Relaxed structures: Pb2Sn4Se5Te

In Pb2Sn4Se5Te, every Pb atom was replaced by Mg, Ge or Cd. Each began in the structure of Pb2Sn4Se5Te, and the atoms and the lattice relaxed within its symmetry.

Pb2Sn4Se5Te (P3m1), relaxed in PBEsol (VASP):
{"group": "P3m1", "cell": {"a": 4.281, "c": 20.973}, "sites": [["Pb", "1b", "1/3", "2/3", 0.0087], ["Pb", "1b", "1/3", "2/3", 0.4983], ["Se", "1a", 0, 0, 0.4135], ["Se", "1b", "1/3", "2/3", 0.2536], ["Se", "1b", "1/3", "2/3", 0.7435], ["Se", "1c", "2/3", "1/3", 0.0939], ["Se", "1c", "2/3", "1/3", 0.584], ["Sn", "1a", 0, 0, 0.1733], ["Sn", "1a", 0, 0, 0.663], ["Sn", "1c", "2/3", "1/3", 0.3333], ["Sn", "1c", "2/3", "1/3", 0.8222], ["Te", "1a", 0, 0, 0.9127]]}

Mg2Sn4Se5Te (P3m1), relaxed in PBEsol (VASP):
{"group": "P3m1", "cell": {"a": 4.159, "c": 20.348}, "sites": [["Mg", "1b", "1/3", "2/3", 0.0106], ["Mg", "1b", "1/3", "2/3", 0.5001], ["Se", "1a", 0, 0, 0.4267], ["Se", "1b", "1/3", "2/3", 0.253], ["Se", "1b", "1/3", "2/3", 0.7423], ["Se", "1c", "2/3", "1/3", 0.0781], ["Se", "1c", "2/3", "1/3", 0.5683], ["Sn", "1a", 0, 0, 0.1693], ["Sn", "1a", 0, 0, 0.6586], ["Sn", "1c", "2/3", "1/3", 0.3399], ["Sn", "1c", "2/3", "1/3", 0.8283], ["Te", "1a", 0, 0, 0.9248]]}

Cd2Sn4Se5Te (P3m1), unstable to distortion according to a learned potential, relaxed in PBEsol (VASP):
{"group": "P3m1", "cell": {"a": 4.211, "c": 20.189}, "sites": [["Cd", "1b", "1/3", "2/3", 0.0094], ["Cd", "1b", "1/3", "2/3", 0.4993], ["Se", "1a", 0, 0, 0.4237], ["Se", "1b", "1/3", "2/3", 0.2533], ["Se", "1b", "1/3", "2/3", 0.7425], ["Se", "1c", "2/3", "1/3", 0.0826], ["Se", "1c", "2/3", "1/3", 0.5725], ["Sn", "1a", 0, 0, 0.1696], ["Sn", "1a", 0, 0, 0.6589], ["Sn", "1c", "2/3", "1/3", 0.3385], ["Sn", "1c", "2/3", "1/3", 0.8269], ["Te", "1a", 0, 0, 0.9228]]}

Cd2Sn4Se5Te (P3m1), held on the lattice of Pb2Sn4Se5Te, relaxed in r2SCAN (VASP):
{"group": "P3m1", "cell": {"a": 4.325, "c": 21.528}, "sites": [["Cd", "1b", "1/3", "2/3", 0.0215], ["Cd", "1b", "1/3", "2/3", 0.5122], ["Se", "1a", 0, 0, 0.4141], ["Se", "1b", "1/3", "2/3", 0.2448], ["Se", "1b", "1/3", "2/3", 0.7347], ["Se", "1c", "2/3", "1/3", 0.0722], ["Se", "1c", "2/3", "1/3", 0.5625], ["Sn", "1a", 0, 0, 0.1765], ["Sn", "1a", 0, 0, 0.6663], ["Sn", "1c", "2/3", "1/3", 0.3455], ["Sn", "1c", "2/3", "1/3", 0.8345], ["Te", "1a", 0, 0, 0.9152]]}

Cd2Sn4Se5Te (P3m1), held on the lattice of Pb2Sn4Se5Te, relaxed in PBEsol (VASP):
{"group": "P3m1", "cell": {"a": 4.278, "c": 20.996}, "sites": [["Cd", "1b", "1/3", "2/3", 0.0143], ["Cd", "1b", "1/3", "2/3", 0.5048], ["Se", "1a", 0, 0, 0.4195], ["Se", "1b", "1/3", "2/3", 0.2495], ["Se", "1b", "1/3", "2/3", 0.7393], ["Se", "1c", "2/3", "1/3", 0.0779], ["Se", "1c", "2/3", "1/3", 0.5682], ["Sn", "1a", 0, 0, 0.1726], ["Sn", "1a", 0, 0, 0.6622], ["Sn", "1c", "2/3", "1/3", 0.3417], ["Sn", "1c", "2/3", "1/3", 0.8304], ["Te", "1a", 0, 0, 0.9198]]}
